Tl2Mn2O7 (Fd-3m)

The starting structure is Materials Project mp-22354.

Method
VASP relaxed the atoms and the lattice in PBE+U, with PBE PAW potentials (O, Mn_pv, Tl_d), a 520 eV cutoff, Gaussian smearing of 0.05 eV, U = 3.9 eV on Mn d and 4×4×4 k-points along the computed cell's own vectors. r2SCAN was run once at that geometry, with no U, from the same starting spins. The spins are collinear and spin–orbit coupling is left out, so no moment has an orbital part. An atom's moment is the part within a sphere round it, so the atoms' moments needn't add up to the cell's. In a test, such moments on V to Ni lay typically 0.2 to 0.4 μB from measured ordered moments. In a test, a search of spin orders like the one below ended with antiparallel spins for three in four known antiferromagnets, and with parallel ones for seven in eight ferromagnets.

Computing times, on virtual CPUs of a shared server
Method | k-points | Work | Runs | Total CPU time
PBE+U (VASP) | 4×4×4 | 1 cell of 22 atoms, relaxed | 4 | 95 min
r2SCAN (VASP) | 4×4×4 | 1 cell of 22 atoms, fixed geometry | 1 | 22 min
A total includes any relaxation, mostly from another method's geometry, and further runs for band edges, spin states, other properties or references, whose cells and meshes can differ.

In a metal, r2SCAN tends to overstate moments. The PBE+U formation energy is against the pure elements, each relaxed by the same method but with no U on Mn. It includes the fitted corrections of Wang et al. (2021) that the Materials Project uses: −0.687 eV for each O and −1.668 eV for each Mn. In a test on known compounds, such values lay typically 0.05 eV per atom from measured enthalpies, and over 0.18 in one case of ten. It doesn't show whether the crystal is stable against other compounds.

Results
Property | Method and value
Net spin moment of the 22-atom cell | PBE+U gives 11.97 μB, r2SCAN gives 11.97 μB
Formation energy | PBE+U gives −1.488 eV/atom
Volume | PBE+U gives 11.63 Å³ per atom

In PBE+U the state given has parallel spins, and no gap or one of under 0.1 eV. Its spins started with sizes of 5 μB on Mn. The crystal was first relaxed from a start with parallel spins, and two other patterns of signs were then tried at that geometry. The first state is the one given. The nearest other had antiparallel spins that don't cancel, with a net moment of 6.00 μB for this cell, and lay 36 meV per atom of Mn above it. An order that wasn't tried may lie lower. The relaxation kept the symmetry of the atoms and their starting spins. Any distortions of under 0.02 Å were then averaged out.

Structure
The crystal is cubic, Fd-3m (No. 227, origin choice 1), with a = 10.077 Å. These and the sites are of the conventional cell, and the computed one has 22 atoms.

Element | Site | Position | Spin moment in PBE+U (μB) | Spin moment in r2SCAN (μB)
O | 8b | 0, 0, 1/2 | 0.09 | 0.11
O | 48f | 0, 0, 0.2009 | −0.12 | −0.06
Mn | 16c | 0.1250, 0.1250, 0.1250 | 3.22 | 2.97
Tl | 16d | 0.1250, 0.1250, 0.6250 | 0.04 | 0.05

Experiment
The measured lattice constant a is 9.89093 Å (quoted by Gardner et al., 2009; one of 2 reports), while PBE+U gives 10.077 Å. The measured magnetic order is ferromagnetic (quoted by Okamura et al., 2005). The measured ordered moment of Mn is 2.5 μB at 50 K (Subramanian et al., 1996; one of 2 reports; it includes the orbital moment), while PBE+U gives 3.22 μB. The measured saturation moment per atom is 0.4982 μB at 10 K (Subramanian et al., 1996; it includes the orbital moment), while PBE+U gives 0.54 μB.